Mg2ScNbO6 (C2/m)

Mg2ScNbO6 was built from Sr2ScNbO6 (C2/m) by replacing Sr by Mg.

How was it computed?
We optimised the atoms and lattice with plane-wave r2SCAN in our DFT code, keeping the symmetry. We then ran the hybrid HSE06 (VASP) on the result. For comparison we relaxed it with PBEsol (our DFT code).

Computing times, on virtual CPUs of a shared Intel Xeon server
Method | k-points | One run
r2SCAN (our DFT code) | 6×6×6 | 2.1 min on 1 CPU
PBEsol (our DFT code) | 6×6×6 | 79 s on 1 CPU
r2SCAN+D3(BJ) (our DFT code) | 6×6×6 | 1.7 min on 1 CPU
TASK (GPAW) | 6×6×6 | not given
HISS (our DFT code) | 3×3×3 | 2.8 min on 1 CPU
HSE06 (VASP) | 3×3×3 | not given
HSE06+BSE (VASP) | 5×5×5 | not given
One run is the wall time to compute the 10-atom cell from scratch, at fixed geometry with those k-points, plus any analysis of its bands, orbitals and charges, which differs between methods. The time of a method with +BSE in its name includes its semilocal bands and screening, but not the run whose gap it borrows.

Where are the atoms?
The crystal is monoclinic (C2/m). Its primitive cell in extended XYZ format, in Å:
10
Lattice="-2.5853 -2.7868 -3.8763 -2.5853 2.7868 -3.8763 5.1724 0 0.0125" pbc="T T T"
O -0.856 0 -2.046
O 0.858 0 -5.694
O -1.255 -1.374 -4.532
O 1.257 1.374 -3.208
O 1.257 -1.374 -3.208
O -1.255 1.374 -4.532
Sc 0 0 0
Mg 2.317 0 -1.928
Mg -2.315 0 -5.812
Nb 0.001 0 -3.87

What does the calculation predict?
Property | Method and value
Band gap (eV) | r2SCAN gives 3.06, HSE06 gives 4.14, PBEsol gives 2.63
Formation energy (eV/atom) | r2SCAN gives −3.088, PBEsol gives −2.894
Volume per atom (Å³) | r2SCAN gives 11.16, PBEsol gives 11.09
Bulk modulus (GPa) | PBEsol gives 179
Harmonic-mean hole mass (m_e) | r2SCAN gives 1.17, PBEsol gives 1.10
Mean electronic permittivity | r2SCAN gives 4.47, PBEsol gives 4.93

In r2SCAN the gap is direct; the valence edge is mainly O p; the conduction edge is mainly Nb d and Sc d. Excitons were added by the Bethe-Salpeter equation (HSE06+BSE, in VASP), on PBEsol bands moved rigidly to the gap of HSE06. The equation's k-mesh and limited bands can put its refractive index 5% off, or 10% near the absorption edge. HSE06's gap is often 1 to 3 eV too narrow in a wide-gap crystal, and about 1 eV in a thin film, which puts the excitons too low by as much, and an index up to 15% too high. In HSE06+BSE, the mean refractive index at 589 nm is 2.28.

What is known of its stability?
At 0 K, r2SCAN finds it unstable, with imaginary vibration at the zone centre (down to 47i cm⁻¹), though PBEsol finds no imaginary vibration at the zone centre.